Crystal record: V3Co3Ga2N2 (P-4m2)

V3Co3Ga2N2 was built from V3Mn3Ga2N2 (P-4m2; itself made from Cr3GaN by substitution) by replacing Mn by Co.

Method
Structure relaxed by PBE in a DFT program. Relaxed separately: the machine-learned potential PET-OMat-S.

Computing times, on virtual CPUs of a shared Intel Xeon (Granite Rapids) server
Method | k-points | One run
PBE | 8×8×4 | 87 s on 6 CPUs
PET-OMat-S | n/a | under 1 s on 1 CPU
One run is the wall time to compute the 10-atom cell from scratch, at fixed geometry with those k-points, plus any analysis of its bands, orbitals and charges, which differs between methods.

The density of states is a broadened average over interpolated bands, and can be 20% or more from the value at the Fermi level itself. The spins were started parallel, and another order may lie lower.

Properties
Property | PBE | PET-OMat-S
Formation energy (eV/atom) | −0.411 | −0.431
Spin moment per atom (μB) | 0.04 | n/a
Volume per atom (Å³) | 11.30 | 11.37
Density of states at E_F (states/eV per atom) | 0.88 | n/a

It has no band gap in PBE, and the states at the Fermi level are mainly V d and Co d. r2SCAN in a DFT program has no result, as it didn't converge within the allowed steps. The hybrid HSE06 in a DFT program has no result, as its electronic state failed the program's own checks.

Stability
At 0 K, PET-OMat-S finds almost no stiffness against one strain.

Structure
The crystal is tetragonal (P-4m2). Its primitive cell in fractional coordinates:
a, b, c = 3.838, 3.838, 7.668 Å; α, β, γ = 90°, 90°, 90°
N 0.5 0.5 0.2522
N 0.5 0.5 0.7478
V 0.5 0.5 0
V 0 0.5 0.2631
V 0.5 0 0.7369
Co 0.5 0 0.2672
Co 0.5 0.5 0.5
Co 0 0.5 0.7328
Ga 0 0 0
Ga 0 0 0.5